Relaxed structures: TaW3

In TaW3, every W atom was replaced by Al or Mo. Each began in the structure of TaW3, and the atoms and the lattice relaxed within its symmetry.

TaW3 (Cmmm), relaxed in rev-vdW-DF2 (CP2K):
{"group": "Cmmm", "cell": {"a": 3.194, "b": 4.532, "c": 9.031}, "sites": [["Ta", "2c", 0, 0.5, 0.5], ["W", "2b", 0, 0.5, 0], ["W", "4k", 0, 0, 0.245]]}

TaMo3 (Cmmm), relaxed in rev-vdW-DF2 (CP2K):
{"group": "Cmmm", "cell": {"a": 3.189, "b": 4.544, "c": 8.968}, "sites": [["Mo", "2b", 0, 0.5, 0], ["Mo", "4k", 0, 0, 0.2443], ["Ta", "2c", 0, 0.5, 0.5]]}

TaAl3 (Cmmm), held on the lattice of TaW3, relaxed in LDA (ABINIT):
{"group": "Cmmm", "cell": {"a": 3.154, "b": 4.472, "c": 8.913}, "sites": [["Al", "2b", 0, 0.5, 0], ["Al", "4k", 0, 0, 0.254], ["Ta", "2c", 0, 0.5, 0.5]]}
